Relaxed structures: NpSi2

One point defect at a time was put into NpSi2: Si vacancy; Si interstitial. The perfect cell has 24 atoms. In each cell the atoms and the lattice relaxed.

A neutral Si vacancy in NpSi2 (C2/c), 24-atom cell, spin-polarized, relaxed in PBEsol:
23
Lattice="-1.942 1.9669 6.8169 7.7271 -0.0032 -0.0104 -0.0032 7.8269 0.01" pbc="T T T"
Np 5.799 2.003 0.048
Np 5.783 5.802 0.043
Si 0.014 7.845 0.916
Si 3.858 7.965 1.111
Si 0.038 3.889 1.17
Si 3.837 3.754 1.262
Si 0.029 5.936 2.225
Si 3.85 5.899 2.196
Si 0.026 1.903 2.325
Si 3.879 1.938 2.84
Np 1.897 3.963 3.433
Np 5.858 3.981 3.374
Np 1.905 7.8 3.413
Np 5.848 7.778 3.359
Si 0.02 5.88 4.531
Si 3.853 5.876 4.501
Si -0.055 1.961 4.673
Si 5.258 1.963 5.326
Si 2.259 1.962 5.494
Si 5.787 5.88 5.69
Si 1.934 5.882 5.763
Np -0.017 3.92 6.79
Np 0.004 7.827 6.797

A neutral Si interstitial in NpSi2 (C2/c), 24-atom cell, spin-polarized, relaxed in PBEsol:
{"group": "P-1", "cell": {"a": 7.771, "b": 7.775, "c": 7.879, "alpha": 72.52, "beta": 75.44, "gamma": 89.87}, "sites": [["Np", "2i", 0.06, 0.9172, 0.2677], ["Np", "2i", 0.0739, 0.4312, 0.1888], ["Np", "2i", 0.4326, 0.5661, 0.7595], ["Np", "2i", 0.4388, 0.0626, 0.7482], ["Si", "1g", 0, 0.5, 0.5], ["Si", "2i", 0.1469, 0.7928, 0.912], ["Si", "2i", 0.1475, 0.2569, 0.9092], ["Si", "2i", 0.2269, 0.8523, 0.5895], ["Si", "2i", 0.2561, 0.3495, 0.586], ["Si", "2i", 0.2698, 0.1502, 0.4068], ["Si", "2i", 0.2985, 0.6513, 0.4095], ["Si", "2i", 0.354, 0.2126, 0.0841], ["Si", "2i", 0.3544, 0.7269, 0.0842]]}
